MnAc2O4 (I4/mmm)

MnAc2O4 was derived from MgAc2O4 (I4/mmm) by replacing Mg by Mn.

Structure relaxed by PBEsol in the program VASP. Also run on that structure: the hybrid HSE06 (VASP) and r2SCAN+SOC (VASP).

Computing times, on virtual CPUs of a shared AMD EPYC server
Method | k-points | One run
PBEsol (VASP) | 10×10×10 | 2.6 min on 6 CPUs
r2SCAN (VASP) | 10×10×10 | 4.5 min on 16 CPUs
r2SCAN+SOC (VASP) | 10×10×10 | 20 min on 16 CPUs
HSE06 (VASP) | 6×6×6 | 2.1 h on 16 CPUs
One run is the wall time to compute the 7-atom cell from scratch, at fixed geometry with those k-points, plus any analysis of its bands, orbitals and charges, which differs between methods.

A machine-learned potential finds that this structure, once disturbed, distorts and gains at least 27 meV per atom. The formation energy's elemental references include antiferromagnetic fcc Mn. The spins were started parallel, and another order may lie lower.

The crystal is tetragonal (I4/mmm). Its primitive cell in JSON:
{"lattice_angstrom": [[0.0, -3.8428, 0.0], [-3.8428, 0.0, 0.0], [1.9214, -1.9214, -6.7849]], "species": ["O", "O", "O", "O", "Mn", "Ac", "Ac"], "fractional": [[0.5, 0.0, 0.0], [0.0, 0.5, 0.0], [0.1785, 0.8215, 0.6429], [0.8215, 0.1785, 0.3571], [0.0, 0.0, 0.0], [0.36, 0.64, 0.2801], [0.64, 0.36, 0.7199]]}

Property | Method and value
Formation energy (eV/atom) | PBEsol gives −2.810
Spin moment per atom (μB) | PBEsol gives 0.52, HSE06 gives 0.67, r2SCAN+SOC gives 0.66
Volume per atom (Å³) | PBEsol gives 14.31
Bulk modulus (GPa) | PBEsol gives 135

It has no band gap in PBEsol, and the states at the Fermi level are mainly Mn d. The machine-learned potential SevenNet-0 disagrees on the volume per atom, giving 15.52 Å³.

At 0 K, the machine-learned potential SevenNet-0 finds it unstable, with imaginary vibration at the zone centre (down to 60i cm⁻¹).